Cs2UO2I4 (C2/m)

This crystal was built from Cs2UO2Br4 (C2/m; itself made from Cs2UO2Cl4 by substitution) by replacing Br by I.

We optimised the atoms and lattice with plane-wave PBEsol in our DFT code, keeping the symmetry. We then ran the hybrid HSE06 (our DFT code) and PBEsol+U (VASP; U = 4 eV on U f) on the result.

Computing times, on virtual CPUs of a shared AMD EPYC server
Method | k-points | One run
PBEsol (our DFT code) | 4×4×5 | 76 s on 1 CPU
PBEsol+U (VASP) | 4×4×5 | not given
TPSSh (VASP) | 2×2×3 | not given
HSE06 (our DFT code) | 2×2×3 | 3.8 min on 1 CPU
One run is the wall time to compute the 9-atom cell from scratch, at fixed geometry with those k-points, plus any analysis of its bands, orbitals and charges, which differs between methods.

Spin-orbit coupling is left out of the properties listed below, though the crystal holds I. The formation energy's elemental references include the I2 molecule. Spin-orbit coupling is left out of the properties listed below, though it is strong in a 5f shell. Spin-orbit coupling splits 5f bands by about 1 eV, so the gaps, masses and densities of states of a method without it are rough.

The crystal is monoclinic (C2/m). Its primitive cell in POSCAR format:
Cs2UO2I4
1.0
6.459 -4.2583 -0.2251
6.459 4.2583 -0.2251
-1.3095 0 6.3431
O I Cs U
2 4 2 1
Direct
0.1126 0.1126 0.2207
0.8874 0.8874 0.7793
0.6392 0.157 0.2041
0.843 0.3608 0.7959
0.3608 0.843 0.7959
0.157 0.6392 0.2041
0.6724 0.6724 0.33
0.3276 0.3276 0.67
0 0 0

At 0 K, PBEsol finds no imaginary vibration at the zone centre.

Property | Method and value
Band gap (eV) | PBEsol gives 1.17, HSE06 gives 2.37, PBEsol+U gives 1.86
Formation energy (eV/atom) | PBEsol gives −1.928
Volume per atom (Å³) | PBEsol gives 38.49
Bulk modulus (GPa) | PBEsol gives 9

In PBEsol the gap is nearly direct; the valence edge is mainly I p; the conduction edge is mainly U f. BEEF-vdW in the program VASP disagrees on the volume per atom, giving 43.33 Å³. The machine-learned potential MACE-MPA-0 disagrees on the volume per atom, giving 43.23 Å³. r2SCAN in our DFT code has no result, as its relaxation didn't settle in 14 steps.